Relaxed structures: BaIr2Sn2

Films of BaIr2Sn2 with (100) faces were cut to different thicknesses. Each has the bulk's composition, and bare surfaces. The in-plane lattice was held at the bulk's, and all atoms relaxed.

BaIr2Sn2 (P4/nmm), relaxed in PBEsol:
{"group": "P4/nmm", "origin": 2, "cell": {"a": 4.545, "c": 10.994}, "sites": [["Ba", "2c", 0.25, 0.25, 0.7544], ["Ir", "2a", 0.25, 0.75, 0], ["Ir", "2c", 0.25, 0.25, 0.371], ["Sn", "2b", 0.25, 0.75, 0.5], ["Sn", "2c", 0.25, 0.25, 0.1258]]}

BaIr2Sn2 (P4/nmm), relaxed in r2SCAN+D3(BJ)-ATM:
{"group": "P4/nmm", "origin": 2, "cell": {"a": 4.574, "c": 11.009}, "sites": [["Ba", "2c", 0.25, 0.25, 0.7541], ["Ir", "2a", 0.25, 0.75, 0], ["Ir", "2c", 0.25, 0.25, 0.3717], ["Sn", "2b", 0.25, 0.75, 0.5], ["Sn", "2c", 0.25, 0.25, 0.1247]]}

The (100) surface of BaIr2Sn2 (P4/nmm), 4.5 Å film, relaxed in r2SCAN:
10
Lattice="4.5887 0 0 0 11.0493 0 0 0 15.2749" pbc="T T F"
Sn 2.292 4.965 5.984
Ba 4.586 8.244 6.221
Sn 4.586 1.883 6.527
Ir 2.292 0.329 7.222
Ir 4.586 4.458 7.167
Ir 2.291 6.592 8.108
Ir 4.586 10.72 8.053
Sn 2.291 9.167 8.748
Ba 2.292 2.805 9.054
Sn 4.585 6.084 9.291

The (100) surface of BaIr2Sn2 (P4/nmm), 4.5 Å film, relaxed in PBEsol:
10
Lattice="4.5452 0 0 0 10.9934 0 0 0 15.2749" pbc="T T F"
Sn 2.269 4.883 5.964
Ba 4.543 8.169 6.255
Sn 4.542 1.891 6.553
Ir 2.27 0.35 7.226
Ir 4.542 4.468 7.204
Ir 4.542 10.643 8.049
Ir 2.271 6.525 8.071
Sn 2.27 9.102 8.722
Ba 2.27 2.824 9.02
Sn 4.543 6.11 9.311

The (100) surface of BaIr2Sn2 (P4/nmm), 4.5 Å film, relaxed in r2SCAN+D3(BJ)-ATM:
10
Lattice="4.5742 0 0 0 11.0097 0 0 0 15.2749" pbc="T T F"
Sn 2.284 4.943 5.972
Ba 4.571 8.212 6.215
Sn 4.571 1.883 6.524
Ir 2.284 0.328 7.22
Ir 4.571 4.453 7.17
Ir 2.284 6.556 8.105
Ir 4.571 10.682 8.055
Sn 2.284 9.127 8.751
Ba 2.284 2.798 9.06
Sn 4.571 6.066 9.303

The (100) surface of BaIr2Sn2 (P4/nmm), 6.8 Å film, relaxed in r2SCAN:
15
Lattice="4.5887 0 0 0 11.0493 0 0 0 17.5497" pbc="T T F"
Ba 4.585 8.629 6.332
Sn 4.585 1.334 6.35
Sn 2.291 5.398 6.447
Ir 4.585 4.049 6.571
Ir 2.291 0.176 6.935
Ba 2.291 2.699 8.775
Sn 4.585 5.491 8.775
Ir 2.291 6.838 8.775
Sn 2.291 9.453 8.775
Ir 4.585 10.945 8.775
Ir 2.291 0.176 10.614
Ir 4.585 4.049 10.979
Sn 2.291 5.398 11.102
Sn 4.585 1.334 11.199
Ba 4.585 8.629 11.217

The (100) surface of BaIr2Sn2 (P4/nmm), 6.8 Å film, relaxed in PBEsol:
15
Lattice="4.5452 0 0 0 10.9934 0 0 0 17.5497" pbc="T T F"
Sn 4.541 1.342 6.373
Sn 2.269 5.367 6.443
Ba 4.541 8.613 6.374
Ir 4.541 4.021 6.572
Ir 2.269 0.18 6.995
Ba 2.269 2.709 8.775
Sn 4.541 5.451 8.775
Ir 2.269 6.781 8.775
Sn 2.269 9.354 8.775
Ir 4.541 10.879 8.775
Ir 2.269 0.18 10.554
Ir 4.541 4.021 10.978
Sn 2.269 5.367 11.106
Sn 4.541 1.342 11.177
Ba 4.541 8.613 11.176

The (100) surface of BaIr2Sn2 (P4/nmm), 6.8 Å film, relaxed in r2SCAN+D3(BJ)-ATM:
15
Lattice="4.5742 0 0 0 11.0097 0 0 0 17.5497" pbc="T T F"
Sn 4.57 1.332 6.347
Ba 4.57 8.59 6.332
Sn 2.283 5.384 6.444
Ir 4.57 4.035 6.569
Ir 2.283 0.174 6.933
Ba 2.283 2.69 8.775
Sn 4.57 5.469 8.775
Ir 2.283 6.813 8.775
Sn 2.283 9.417 8.775
Ir 4.57 10.909 8.775
Ir 2.283 0.174 10.616
Ir 4.57 4.035 10.981
Sn 2.283 5.384 11.106
Sn 4.57 1.332 11.202
Ba 4.57 8.59 11.218

The (100) surface of BaIr2Sn2 (P4/nmm), 9.1 Å film, relaxed in r2SCAN:
20
Lattice="4.5887 0 0 0 11.0493 0 0 0 19.8246" pbc="T T F"
Sn 4.584 1.358 6.273
Sn 2.29 5.413 6.369
Ba 4.584 8.613 6.412
Ir 4.584 4.08 6.513
Ir 2.29 0.222 6.969
Ba 2.29 2.751 8.668
Sn 4.584 5.518 8.744
Ir 2.29 6.892 8.675
Ir 4.584 11.03 8.685
Sn 2.29 9.596 8.932
Sn 4.584 1.454 10.893
Ir 2.29 0.019 11.14
Ir 4.584 4.158 11.149
Sn 2.29 5.532 11.08
Ba 4.584 8.298 11.157
Ir 4.584 10.827 12.855
Ir 2.29 6.969 13.311
Ba 2.29 2.436 13.412
Sn 4.584 5.637 13.456
Sn 2.29 9.691 13.551

The (100) surface of BaIr2Sn2 (P4/nmm), 9.1 Å film, relaxed in PBEsol:
20
Lattice="4.5452 0 0 0 10.9934 0 0 0 19.8246" pbc="T T F"
Sn 4.54 1.357 6.285
Sn 2.268 5.386 6.376
Ir 4.54 4.05 6.525
Ba 4.54 8.563 6.492
Ir 2.268 0.208 7.024
Ba 2.268 2.75 8.651
Ir 2.268 6.859 8.678
Ir 4.54 10.97 8.678
Sn 4.54 5.478 8.753
Sn 2.268 9.518 8.976
Sn 4.541 1.476 10.849
Ir 2.268 0.023 11.147
Ir 4.541 4.135 11.147
Sn 2.268 5.516 11.072
Ba 4.541 8.244 11.173
Ir 4.541 10.786 12.801
Ba 2.268 2.43 13.332
Ir 2.268 6.944 13.3
Sn 4.541 5.608 13.449
Sn 2.268 9.637 13.539

The (100) surface of BaIr2Sn2 (P4/nmm), 9.1 Å film, relaxed in r2SCAN+D3(BJ)-ATM:
20
Lattice="4.5742 0 0 0 11.0097 0 0 0 19.8246" pbc="T T F"
Sn 4.569 1.355 6.277
Sn 2.282 5.402 6.368
Ba 4.569 8.579 6.412
Ir 4.569 4.066 6.514
Ir 2.282 0.216 6.972
Ba 2.282 2.742 8.669
Sn 4.569 5.495 8.747
Ir 2.282 6.87 8.681
Ir 4.569 10.99 8.689
Sn 2.282 9.556 8.935
Sn 4.569 1.454 10.89
Ir 2.282 0.019 11.135
Ir 4.569 4.14 11.144
Sn 2.282 5.514 11.078
Ba 4.569 8.267 11.155
Ir 4.569 10.794 12.853
Ir 2.282 6.944 13.31
Ba 2.282 2.431 13.413
Sn 4.569 5.607 13.457
Sn 2.282 9.654 13.548
